NbWSe3S (Cm)

NbWSe3S was built from NbWS4 (Pm; itself made from WS2 by substitution) by replacing 75% of the S by Se in an ordered pattern.

How was it computed?
PBE+D3(BJ): plane-wave DFT (VASP), gave the structure

Computing times, on virtual CPUs of a shared server
Method | k-points | One run
PBE+D3(BJ) (VASP) | 5×5×5 | 3.9 min on 2 CPUs
One run is the wall time to compute the 12-atom cell from scratch, at fixed geometry with those k-points, plus any analysis of its bands, orbitals and charges, which differs between methods.

The density of states is a broadened average over interpolated bands, and can be 20% or more from the value at the Fermi level itself. The orbitals' densities at the program's own Fermi level add up to more than the PBE+D3(BJ) density of states. Two such values in three are over 10% too low, and some by half. The formation energy's elemental references include the S8 molecule.

Where are the atoms?
The crystal is monoclinic (Cm). Its primitive cell in POSCAR format:
NbWSe3S
1.0
0 -6.638 0
5.7627 -3.319 -0.022
-1.9441 3.319 6.1729
Se S Nb W
6 2 2 2
Direct
0.0729 0.5756 0.7217
0.5731 0.5756 0.7217
0.7533 0.7645 0.2737
0.2559 0.7645 0.2737
0.077 0.07 0.724
0.758 0.256 0.272
0.5889 0.0775 0.7554
0.2487 0.2434 0.2407
0.9992 0.501 0.9995
0.4991 0.4994 0.9976
0.9996 0.9988 0.9979
0.4994 0.9988 0.9979

What is known of its stability?
Its PBE+D3(BJ) energy of mixing from NbWS4 and NbWSe4 in the Pm structure is +6 meV/atom.

What does the calculation predict?
Formation energy (eV/atom): PBE+D3(BJ) gives −0.783
Volume per atom (Å³): PBE+D3(BJ) gives 19.65
Density of states within 0.4 eV of E_F (states/eV per atom): PBE+D3(BJ) gives 0.48

It has no band gap in PBE+D3(BJ), and the states at the Fermi level are mainly W d and Nb d. The tight-binding model GFN1-xTB disagrees on the volume per atom, giving 17.41 Å³.